Relaxed structures: Mg5TeSe4

In Mg5TeSe4, every Mg atom was replaced by Ca or Zn. Each began in the structure of Mg5TeSe4, and the atoms and the lattice relaxed within its symmetry.

Mg5TeSe4 (Immm), relaxed in r2SCAN+D3(BJ):
{"group": "Immm", "cell": {"a": 3.907, "b": 5.547, "c": 19.579}, "sites": [["Mg", "2a", 0, 0, 0], ["Mg", "4i", 0, 0, 0.1975], ["Mg", "4i", 0, 0, 0.3904], ["Se", "4j", 0, 0.5, 0.2037], ["Se", "4j", 0, 0.5, 0.398], ["Te", "2d", 0, 0.5, 0]]}

Ca5TeSe4 (Immm), relaxed in PBEsol:
{"group": "Immm", "cell": {"a": 4.203, "b": 5.973, "c": 21.068}, "sites": [["Ca", "2a", 0, 0, 0], ["Ca", "4i", 0, 0, 0.1985], ["Ca", "4i", 0, 0, 0.3924], ["Se", "4j", 0, 0.5, 0.2032], ["Se", "4j", 0, 0.5, 0.3989], ["Te", "2d", 0, 0.5, 0]]}

Zn5TeSe4 (Immm), unstable to distortion according to a learned potential, relaxed in r2SCAN+D3(BJ):
{"group": "Immm", "cell": {"a": 3.748, "b": 5.398, "c": 19.14}, "sites": [["Se", "4j", 0, 0.5, 0.2039], ["Se", "4j", 0, 0.5, 0.398], ["Te", "2d", 0, 0.5, 0], ["Zn", "2a", 0, 0, 0], ["Zn", "4i", 0, 0, 0.1957], ["Zn", "4i", 0, 0, 0.3874]]}
